Relaxed structures: CoNi2Si6

In CoNi2Si6, one Si atom in 24 (4-fold site) was replaced by Ga or As. All runs used one cell of 36 atoms, in which the atoms and the lattice relaxed.

CoNi2Si6 (C2/m), relaxed in r2SCAN (VASP):
{"group": "C2/m", "cell": {"a": 5.337, "b": 5.339, "c": 8.455, "beta": 108.35}, "sites": [["Co", "2a", 0, 0, 0], ["Ni", "4i", 0.1675, 0.5, 0.3351], ["Si", "4h", 0, 0.2497, 0.5], ["Si", "8j", 0.1684, 0.2503, 0.8369]]}

CoNi2Si6 (C2/m), relaxed in PBEsol (VASP):
{"group": "C2/m", "cell": {"a": 5.346, "b": 5.352, "c": 8.451, "beta": 108.4}, "sites": [["Co", "2a", 0, 0, 0], ["Ni", "4i", 0.1675, 0.5, 0.335], ["Si", "4h", 0, 0.2495, 0.5], ["Si", "8j", 0.1684, 0.2504, 0.8369]]}

Ga substituting for Si (4-fold site) in CoNi2Si6 (C2/m), 1 in 24, relaxed in r2SCAN (VASP):
36
Lattice="-7.5543 0.005 0.0028 -0.005 7.5543 -0.0028 1.8903 1.8903 -8.0536" pbc="T T T"
Co -1.893 1.891 -8.03
Si -5.664 3.788 -6.77
Si -3.785 5.671 -6.75
Si 0.006 5.669 -6.757
Si -5.667 7.557 -6.751
Si -3.782 1.893 -6.734
Si 0.009 1.89 -6.74
Si -1.89 3.785 -6.732
Si -1.893 7.554 -6.737
Ni -3.829 3.786 -5.39
Ni 0.051 3.783 -5.393
Ni -3.786 7.555 -5.36
Ni 0.003 7.553 -5.362
Si -3.776 1.894 -4.028
Si -0.001 1.892 -4.027
Si -5.665 3.783 -4.019
Ga -1.89 3.78 -4.027
Si -3.778 5.669 -4.027
Si -0.004 5.666 -4.025
Si -5.668 7.558 -4.027
Si -1.893 7.555 -4.035
Ni -1.892 1.839 -2.661
Ni -5.663 1.888 -2.691
Ni -5.664 5.677 -2.693
Ni -1.895 5.719 -2.663
Si -3.778 1.884 -1.296
Si 0 1.882 -1.313
Si -5.664 3.783 -1.317
Si -1.895 3.781 -1.321
Si -3.781 5.675 -1.303
Si -0.003 5.672 -1.32
Si -5.667 7.557 -1.303
Si -1.898 7.555 -1.284
Co -3.782 3.782 0
Co 0 3.784 -0.023
Co -7.552 7.552 0

Ga substituting for Si (4-fold site) in CoNi2Si6 (C2/m), 1 in 24, relaxed in PBEsol (VASP):
36
Lattice="-7.5615 0.007 0.0028 -0.007 7.5615 -0.0028 1.8917 1.8917 -8.0495" pbc="T T T"
Co -1.896 1.893 -8.025
Si -5.671 3.793 -6.767
Si 0.004 5.674 -6.754
Si -3.787 1.895 -6.73
Si 0.008 1.892 -6.736
Si -1.893 3.79 -6.727
Si -3.79 5.678 -6.747
Si -5.674 7.565 -6.747
Si -1.897 7.562 -6.733
Ni -3.833 3.791 -5.389
Ni 0.05 3.786 -5.391
Ni -3.792 7.562 -5.358
Ni 0 7.56 -5.36
Si -3.779 1.897 -4.027
Si -0.002 1.894 -4.025
Si -5.671 3.789 -4.017
Ga -1.893 3.784 -4.025
Si -3.782 5.674 -4.025
Si -0.006 5.671 -4.023
Si -5.675 7.567 -4.025
Si -1.897 7.563 -4.032
Ni -1.895 1.841 -2.659
Ni -5.668 1.891 -2.69
Ni -5.671 5.684 -2.691
Ni -1.899 5.725 -2.661
Si -3.783 1.887 -1.295
Si 0 1.883 -1.313
Si -5.67 3.788 -1.317
Si -1.898 3.785 -1.322
Si -3.786 5.682 -1.302
Si -0.004 5.678 -1.32
Si -5.674 7.566 -1.302
Si -1.902 7.562 -1.283
Co -3.786 3.786 0
Co -0.002 3.787 -0.025
Co -7.562 7.562 0

As substituting for Si (4-fold site) in CoNi2Si6 (C2/m), 1 in 24, relaxed in r2SCAN (VASP):
36
Lattice="-7.5854 -0.0044 -0.0004 0.0044 7.5854 0.0004 1.897 1.897 -8.0547" pbc="T T T"
Si -5.687 3.789 -6.755
Si -1.897 3.79 -6.794
Si -5.684 7.582 -6.754
Si -3.795 1.894 -6.746
Si 0.002 1.895 -6.744
Si -3.792 5.685 -6.743
Si 0.006 5.686 -6.736
Si -1.894 7.584 -6.744
Ni -3.832 3.789 -5.38
Ni 0.039 3.79 -5.381
Ni -3.795 7.583 -5.375
Ni 0.009 7.584 -5.377
Si -3.828 1.857 -4.029
Si 0.039 1.858 -4.027
Si -5.688 3.789 -4.012
As -1.896 3.793 -4.027
Si -3.826 5.723 -4.027
Si 0.04 5.725 -4.026
Si -5.685 7.582 -4.027
Si -1.892 7.585 -4.043
Ni -5.687 1.888 -2.678
Ni -1.893 1.858 -2.674
Ni -5.686 5.692 -2.68
Ni -1.892 5.729 -2.675
Si -3.789 1.891 -1.318
Si 0.002 1.895 -1.31
Si -5.687 3.791 -1.31
Si -1.893 3.794 -1.261
Si -3.788 5.689 -1.312
Si 0.003 5.692 -1.309
Si -5.685 7.581 -1.301
Si -1.892 7.584 -1.299
Co -0.002 0.002 0
Co -7.576 3.787 -0.001
Co -3.797 3.797 0
Co -3.787 7.576 0.001

As substituting for Si (4-fold site) in CoNi2Si6 (C2/m), 1 in 24, relaxed in PBEsol (VASP):
36
Lattice="-7.5977 0.004 0.0021 -0.004 7.5977 -0.0021 1.9006 1.9006 -8.0606" pbc="T T T"
Co -1.902 9.493 -8.057
Si -5.698 3.805 -6.761
Si -1.903 3.803 -6.793
Si -5.7 7.604 -6.759
Si -3.801 1.903 -6.747
Si 0.005 1.899 -6.749
Si -3.802 5.7 -6.748
Si 0.004 5.697 -6.745
Si -1.905 7.601 -6.749
Ni -3.845 3.803 -5.385
Ni 0.044 3.798 -5.389
Ni -3.807 7.601 -5.378
Ni 0.003 7.598 -5.382
Si -3.834 1.87 -4.031
Si 0.034 1.867 -4.03
Si -5.698 3.801 -4.014
As -1.899 3.8 -4.03
Si -3.836 5.736 -4.03
Si 0.03 5.734 -4.03
Si -5.7 7.601 -4.03
Si -1.901 7.599 -4.047
Ni -5.697 1.898 -2.679
Ni -1.898 1.856 -2.672
Ni -5.701 5.708 -2.683
Ni -1.902 5.746 -2.676
Si -3.796 1.897 -1.316
Si 0.001 1.896 -1.312
Si -5.701 3.806 -1.312
Si -1.902 3.803 -1.268
Si -3.8 5.703 -1.313
Si -0.002 5.701 -1.313
Si -5.703 7.601 -1.302
Si -1.905 7.599 -1.299
Co -0.001 0.001 0
Co -7.592 3.803 -0.003
Co -3.808 3.808 0
